Relaxed structures: RuCo3Cu

In RuCo3Cu, every Cu atom was replaced by Ni, Rh or Ag. Each began in the structure of RuCo3Cu, and the atoms and the lattice relaxed within its symmetry.

RuCo3Ni (R3m), spin-polarized, relaxed in PBEsol (VASP):
{"group": "R3m", "cell": {"a": 2.524, "c": 30.264}, "sites": [["Co", "3a", 0, 0, 0.3976], ["Co", "3a", 0, 0, 0.6017], ["Co", "3a", 0, 0, 0.999], ["Ni", "3a", 0, 0, 0.2025], ["Ru", "3a", 0, 0, 0.7992]]}

RuCo3Rh (R3m), spin-polarized, relaxed in PBEsol (VASP):
{"group": "R3m", "cell": {"a": 2.582, "c": 30.698}, "sites": [["Co", "3a", 0, 0, 0.0001], ["Co", "3a", 0, 0, 0.3956], ["Co", "3a", 0, 0, 0.6034], ["Rh", "3a", 0, 0, 0.7978], ["Ru", "3a", 0, 0, 0.203]]}

RuCo3Ag (R3m), spin-polarized, relaxed in PBEsol (VASP):
{"group": "R3m", "cell": {"a": 2.602, "c": 31.668}, "sites": [["Ag", "3a", 0, 0, 0.203], ["Co", "3a", 0, 0, 0.0006], ["Co", "3a", 0, 0, 0.396], ["Co", "3a", 0, 0, 0.6084], ["Ru", "3a", 0, 0, 0.792]]}

RuCo3Ag (R3m), held on the lattice of RuCo3Cu, spin-polarized, relaxed in PBEsol (VASP):
{"group": "R3m", "cell": {"a": 2.534, "c": 30.62}, "sites": [["Ag", "3a", 0, 0, 0.2033], ["Co", "3a", 0, 0, 0.0005], ["Co", "3a", 0, 0, 0.3957], ["Co", "3a", 0, 0, 0.6077], ["Ru", "3a", 0, 0, 0.7928]]}
